Crystal record: Ba3SrSn2O8 (Cm)

Ba3SrSn2O8 was built from Sr2SnO4 (Cmce) by replacing 75% of the Sr by Ba in an ordered pattern.

Method
PBEsol: plane-wave DFT (VASP), gave the structure
HSE06: hybrid DFT (VASP), at the PBEsol geometry
SevenNet-l3i5: machine-learned potential, relaxed for itself

Computing times, on virtual CPUs of a shared Intel Xeon server
Method | k-points | One run
PBEsol (VASP) | 5×5×5 | 5 min on 2 CPUs
r2SCAN (VASP) | 5×5×5 | 3.3 min on 6 CPUs
MGGAC (VASP) | 5×5×5 | 8.4 min on 2 CPUs
PBE0 (VASP) | 3×3×3 | 10 min on 16 CPUs
HSE06 (VASP) | 3×3×3 | 11 min on 16 CPUs
SevenNet-l3i5 | n/a | under 1 s on 1 CPU
One run is the wall time to compute the 14-atom cell from scratch, at fixed geometry with those k-points, plus any analysis of its bands, orbitals and charges, which differs between methods.

Structure
The crystal is monoclinic (Cm). Its primitive cell in extended XYZ format, in Å:
14
Lattice="2.9208 -6.5034 -0.007 2.9208 6.5034 0.007 0 0.0066 5.8541" pbc="T T T"
O 1.435 -0.096 4.364
O 4.392 0.041 1.478
O 1.45 0.041 1.478
O 4.407 -0.096 4.364
O 2.921 2.115 3.004
O 2.921 -2.048 2.85
O 2.921 4.437 0.164
O 2.921 -4.452 5.775
Ba 2.921 1.92 5.84
Ba 2.921 -1.912 0.017
Ba 2.921 -4.578 2.934
Sr 2.921 4.666 2.857
Sn 2.921 0.017 2.928
Sn 2.921 6.498 5.859

Sr has 8 O at 2.56 to 2.93 Å; Sn has 6 O at 2.06 to 2.10 Å.

Properties
Property | PBEsol | HSE06 | SevenNet-l3i5
Band gap (eV) | 2.78 | 4.42 | n/a
Formation energy (eV/atom) | −2.490 | n/a | −2.344
Volume per atom (Å³) | 15.89 | n/a | 16.73
Harmonic-mean electron mass (m_e) | 0.384 | n/a | n/a

In PBEsol the gap is nearly direct; the valence edge is mainly O p; the conduction edge is mainly Sn s, O p and O s.

Stability
At 0 K, SevenNet-l3i5 finds it unstable, with imaginary vibration at the zone centre (down to 33i cm⁻¹). Its PBEsol energy of mixing from Sr2SnO4 and Ba2SnO4 in the Cmce structure is +9 meV/atom.